Tetragonal MgIn2GeN4 from first principles

MgIn2GeN4 was modelled from MgGa2GeN4 (I-4; itself made from InAlN2 by substitution) by replacing Ga by In.

VASP relaxed the cell in PBEsol, with PBE PAW potentials (N, Mg, Ge_d, In_d), a 520 eV cutoff, Gaussian smearing of 0.02 eV. That geometry also served for the hybrid HSE06@PBE (GPAW). A copy was also relaxed with the machine-learned potential PET-OMAD-S.

Computing times, on virtual CPUs of a shared Intel Xeon server
Method | k-points | One run
PBEsol (VASP) | 8×8×8 | not given
r2SCAN (VASP) | 8×8×8 | not given
HSE06@PBE (GPAW) | 5×5×5 | 8.8 min on 6 CPUs
PET-OMAD-S | n/a | under 1 s on 1 CPU
One run is the wall time to compute the 8-atom cell from scratch, at fixed geometry with those k-points, plus any analysis of its bands, orbitals and charges, which differs between methods.

Band gap (eV): PBEsol gives 0.87, HSE06@PBE gives 1.92
Formation energy (eV/atom): PBEsol gives −0.344, PET-OMAD-S gives −0.335
Volume per atom (Å³): PBEsol gives 13.50, PET-OMAD-S gives 13.52
Bulk modulus (GPa): PBEsol gives 146, PET-OMAD-S gives 141
Harmonic-mean electron mass (m_e): PBEsol gives 0.111
Harmonic-mean hole mass (m_e): PBEsol gives 0.33

In PBEsol the gap is direct; the valence edge is mainly N p; the conduction edge is mainly N s and In s. Local-orbital vdW-DF-cx in the program SIESTA disagrees on the formation energy, giving −0.472 eV/atom.

At 0 K, PBEsol finds no imaginary vibration at the zone centre.

The crystal is tetragonal (I-4). Its primitive cell in POSCAR format:
MgIn2GeN4
1.0
-2.3779 2.3779 4.7734
2.3779 -2.3779 4.7734
2.3779 2.3779 -4.7734
N Mg In Ge
4 1 2 1
Direct
0.5846 0.0986 0.9478
0.1508 0.6368 0.0522
0.3632 0.4154 0.514
0.9014 0.8492 0.486
0.5 0.5 0
0.75 0.25 0.5
0 0 0
0.25 0.75 0.5

Mg has 4 N at 2.07 Å; In has 4 N at 2.15 to 2.17 Å; Ge has 4 N at 1.88 Å.